Relaxed structures: Sr2TiNbO6

Shear strain was applied to Sr2TiNbO6 between [110] and [001]. The strain is the decrease of the right angle between them, in hundredths of a radian. Only the atoms relaxed in the strained cells.

Sr2TiNbO6 (P4/mmm), +1.5% shear strain between [110] and [001], relaxed in r2SCAN (VASP):
{"group": "C2/m", "cell": {"a": 5.631, "b": 5.631, "c": 7.955, "beta": 90.86}, "sites": [["Nb", "2d", 0, 0.5, 0.5], ["O", "4e", 0.25, 0.25, 0], ["O", "4f", 0.25, 0.25, 0.5], ["O", "4i", 0.0001, 0.5, 0.2486], ["Sr", "4i", 0.001, 0, 0.2351], ["Ti", "2b", 0, 0.5, 0]]}

Sr2TiNbO6 (P4/mmm), +1.5% shear strain between [110] and [001], relaxed in PBEsol (VASP):
{"group": "C2/m", "cell": {"a": 5.605, "b": 5.605, "c": 7.916, "beta": 90.86}, "sites": [["Nb", "2d", 0, 0.5, 0.5], ["O", "4e", 0.25, 0.25, 0], ["O", "4f", 0.25, 0.25, 0.5], ["O", "4i", 0, 0.5, 0.2484], ["Sr", "4i", 0.0011, 0, 0.2345], ["Ti", "2b", 0, 0.5, 0]]}

Sr2TiNbO6 (P4/mmm), +3% shear strain between [110] and [001], relaxed in r2SCAN (VASP):
{"group": "C2/m", "cell": {"a": 5.632, "b": 5.631, "c": 7.955, "beta": 91.72}, "sites": [["Nb", "2d", 0, 0.5, 0.5], ["O", "4e", 0.25, 0.25, 0], ["O", "4f", 0.25, 0.25, 0.5], ["O", "4i", 0.0002, 0.5, 0.2486], ["Sr", "4i", 0.0019, 0, 0.2351], ["Ti", "2b", 0, 0.5, 0]]}

Sr2TiNbO6 (P4/mmm), +3% shear strain between [110] and [001], relaxed in PBEsol (VASP):
{"group": "C2/m", "cell": {"a": 5.606, "b": 5.605, "c": 7.917, "beta": 91.72}, "sites": [["Nb", "2d", 0, 0.5, 0.5], ["O", "4e", 0.25, 0.25, 0], ["O", "4f", 0.25, 0.25, 0.5], ["O", "4i", 0.0001, 0.5, 0.2484], ["Sr", "4i", 0.0022, 0, 0.2345], ["Ti", "2b", 0, 0.5, 0]]}

Sr2TiNbO6 (P4/mmm), +4.5% shear strain between [110] and [001], relaxed in r2SCAN (VASP):
{"group": "C2/m", "cell": {"a": 5.633, "b": 5.631, "c": 7.956, "beta": 92.58}, "sites": [["Nb", "2d", 0, 0.5, 0.5], ["O", "4e", 0.25, 0.25, 0], ["O", "4f", 0.25, 0.25, 0.5], ["O", "4i", 0.0002, 0.5, 0.2486], ["Sr", "4i", 0.0029, 0, 0.235], ["Ti", "2b", 0, 0.5, 0]]}

Sr2TiNbO6 (P4/mmm), +4.5% shear strain between [110] and [001], relaxed in PBEsol (VASP):
{"group": "C2/m", "cell": {"a": 5.606, "b": 5.605, "c": 7.918, "beta": 92.58}, "sites": [["Nb", "2d", 0, 0.5, 0.5], ["O", "4e", 0.25, 0.25, 0], ["O", "4f", 0.25, 0.25, 0.5], ["O", "4i", 0.0001, 0.5, 0.2484], ["Sr", "4i", 0.0032, 0, 0.2344], ["Ti", "2b", 0, 0.5, 0]]}
